Relaxed structures: Hf2S

Hydrostatic pressure was applied to Hf2S. The atoms and the lattice relaxed at each pressure.

Hf2S (P63/mmc), at 4 GPa, relaxed in PBE (VASP):
{"group": "P6_3/mmc", "cell": {"a": 3.345, "c": 11.716}, "sites": [["Hf", "4f", "1/3", "2/3", 0.1007], ["S", "2b", 0, 0, 0.25]]}

Hf2S (P63/mmc), at 8 GPa, relaxed in PBE (VASP):
{"group": "P6_3/mmc", "cell": {"a": 3.311, "c": 11.651}, "sites": [["Hf", "4f", "1/3", "2/3", 0.1006], ["S", "2b", 0, 0, 0.25]]}

Hf2S (P63/mmc), at 12 GPa, relaxed in PBE (VASP):
{"group": "P6_3/mmc", "cell": {"a": 3.281, "c": 11.594}, "sites": [["Hf", "4f", "1/3", "2/3", 0.1005], ["S", "2b", 0, 0, 0.25]]}
